Relaxed structures: LiAgCl2

In LiAgCl2, every Ag atom was replaced by Cu or Au. Each began in the structure of LiAgCl2, and the atoms and the lattice relaxed within its symmetry.

LiAgCl2 (R-3m), unstable to distortion according to a learned potential, relaxed in r2SCAN+D3(BJ) (VASP):
{"group": "R-3m", "cell": {"a": 3.691, "c": 18.857}, "sites": [["Ag", "3a", 0, 0, 0], ["Cl", "6c", 0, 0, 0.2413], ["Li", "3b", 0, 0, 0.5]]}

LiCuCl2 (R-3m), unstable to distortion according to a learned potential, relaxed in r2SCAN (our DFT code):
{"group": "R-3m", "cell": {"a": 3.628, "c": 17.5}, "sites": [["Cl", "6c", 0, 0, 0.2509], ["Cu", "3a", 0, 0, 0], ["Li", "3b", 0, 0, 0.5]]}

LiCuCl2 (R-3m), unstable to distortion according to a learned potential, relaxed in PBE (VASP):
{"group": "R-3m", "cell": {"a": 3.671, "c": 17.582}, "sites": [["Cl", "6c", 0, 0, 0.2509], ["Cu", "3a", 0, 0, 0], ["Li", "3b", 0, 0, 0.5]]}

LiAuCl2 (R-3m), unstable to distortion according to a learned potential, relaxed in PBE (VASP):
{"group": "R-3m", "cell": {"a": 3.84, "c": 18.795}, "sites": [["Au", "3a", 0, 0, 0], ["Cl", "6c", 0, 0, 0.2421], ["Li", "3b", 0, 0, 0.5]]}

LiAuCl2 (R-3m), unstable to distortion according to a learned potential, relaxed in r2SCAN+D3(BJ) (VASP):
{"group": "R-3m", "cell": {"a": 3.656, "c": 19.34}, "sites": [["Au", "3a", 0, 0, 0], ["Cl", "6c", 0, 0, 0.2395], ["Li", "3b", 0, 0, 0.5]]}

LiAuCl2 (R-3m), held on the lattice of LiAgCl2, relaxed in r2SCAN (our DFT code):
{"group": "R-3m", "cell": {"a": 3.75, "c": 18.935}, "sites": [["Au", "3a", 0, 0, 0], ["Cl", "6c", 0, 0, 0.241], ["Li", "3b", 0, 0, 0.5]]}

LiAuCl2 (R-3m), held on the lattice of LiAgCl2, relaxed in PBE (VASP):
{"group": "R-3m", "cell": {"a": 3.8, "c": 18.974}, "sites": [["Au", "3a", 0, 0, 0], ["Cl", "6c", 0, 0, 0.2415], ["Li", "3b", 0, 0, 0.5]]}
